Relaxed structures: Pd3TlH

In Pd3TlH, one Tl atom in 7 was replaced by Ge, Hg or Pb. All runs used one cell of 35 atoms, in which the atoms and the lattice relaxed.

Pd3TlH (Pm-3m), relaxed in r2SCAN (VASP):
{"group": "Pm-3m", "cell": {"a": 4.097}, "sites": [["H", "1b", 0.5, 0.5, 0.5], ["Pd", "3c", 0, 0.5, 0.5], ["Tl", "1a", 0, 0, 0]]}

Pd3TlH (Pm-3m), relaxed in PBEsol (VASP):
{"group": "Pm-3m", "cell": {"a": 4.057}, "sites": [["H", "1b", 0.5, 0.5, 0.5], ["Pd", "3c", 0, 0.5, 0.5], ["Tl", "1a", 0, 0, 0]]}

Ge substituting for Tl in Pd3TlH (Pm-3m), 1 in 7, relaxed in r2SCAN (VASP):
{"group": "R-3", "cell": {"a": 15.258, "c": 7.06}, "sites": [["Ge", "3a", 0, 0, 0], ["H", "3b", 0, 0, 0.5], ["H", "18f", 0.0474, 0.8092, 0.1637], ["Pd", "9e", 0, 0.5, 0], ["Pd", "18f", 0.0232, 0.9067, 0.3281], ["Pd", "18f", 0.0233, 0.4057, 0.337], ["Pd", "18f", 0.0693, 0.2085, 0.0008], ["Tl", "18f", 0.0478, 0.8088, 0.6632]]}

Ge substituting for Tl in Pd3TlH (Pm-3m), 1 in 7, relaxed in PBEsol (VASP):
{"group": "R-3", "cell": {"a": 15.112, "c": 6.995}, "sites": [["Ge", "3a", 0, 0, 0], ["H", "3b", 0, 0, 0.5], ["H", "18f", 0.0475, 0.8092, 0.1652], ["Pd", "9e", 0, 0.5, 0], ["Pd", "18f", 0.0232, 0.9065, 0.3285], ["Pd", "18f", 0.0234, 0.4057, 0.3368], ["Pd", "18f", 0.0694, 0.2089, 0.0008], ["Tl", "18f", 0.0478, 0.8088, 0.6636]]}

Hg substituting for Tl in Pd3TlH (Pm-3m), 1 in 7, relaxed in r2SCAN (VASP):
{"group": "R-3", "cell": {"a": 15.314, "c": 7.089}, "sites": [["H", "3b", 0, 0, 0.5], ["H", "18f", 0.0471, 0.8117, 0.1657], ["Hg", "3a", 0, 0, 0], ["Pd", "9e", 0, 0.5, 0], ["Pd", "18f", 0.0238, 0.4044, 0.3327], ["Pd", "18f", 0.0239, 0.9047, 0.3332], ["Pd", "18f", 0.0716, 0.2147, 0.9998], ["Tl", "18f", 0.0478, 0.8101, 0.6671]]}

Hg substituting for Tl in Pd3TlH (Pm-3m), 1 in 7, relaxed in PBEsol (VASP):
{"group": "R-3", "cell": {"a": 15.164, "c": 7.02}, "sites": [["H", "3b", 0, 0, 0.5], ["H", "18f", 0.0472, 0.8108, 0.1663], ["Hg", "3a", 0, 0, 0], ["Pd", "9e", 0, 0.5, 0], ["Pd", "18f", 0.0238, 0.4045, 0.3328], ["Pd", "18f", 0.0239, 0.9048, 0.3331], ["Pd", "18f", 0.0715, 0.2145, 0.9999], ["Tl", "18f", 0.0478, 0.8101, 0.667]]}

Pb substituting for Tl in Pd3TlH (Pm-3m), 1 in 7, relaxed in r2SCAN (VASP):
{"group": "R-3", "cell": {"a": 15.343, "c": 7.095}, "sites": [["H", "3b", 0, 0, 0.5], ["H", "18f", 0.0478, 0.8088, 0.1656], ["Pb", "3a", 0, 0, 0], ["Pd", "9e", 0, 0.5, 0], ["Pd", "18f", 0.0238, 0.405, 0.3338], ["Pd", "18f", 0.0238, 0.9046, 0.3339], ["Pd", "18f", 0.0714, 0.2142, 0.0001], ["Tl", "18f", 0.0475, 0.809, 0.6663]]}

Pb substituting for Tl in Pd3TlH (Pm-3m), 1 in 7, relaxed in PBEsol (VASP):
{"group": "R-3", "cell": {"a": 15.193, "c": 7.028}, "sites": [["H", "3b", 0, 0, 0.5], ["H", "18f", 0.0479, 0.8088, 0.1659], ["Pb", "3a", 0, 0, 0], ["Pd", "9e", 0, 0.5, 0], ["Pd", "18f", 0.0238, 0.405, 0.3337], ["Pd", "18f", 0.0238, 0.9046, 0.334], ["Pd", "18f", 0.0714, 0.2143, 0.0001], ["Tl", "18f", 0.0475, 0.809, 0.6665]]}
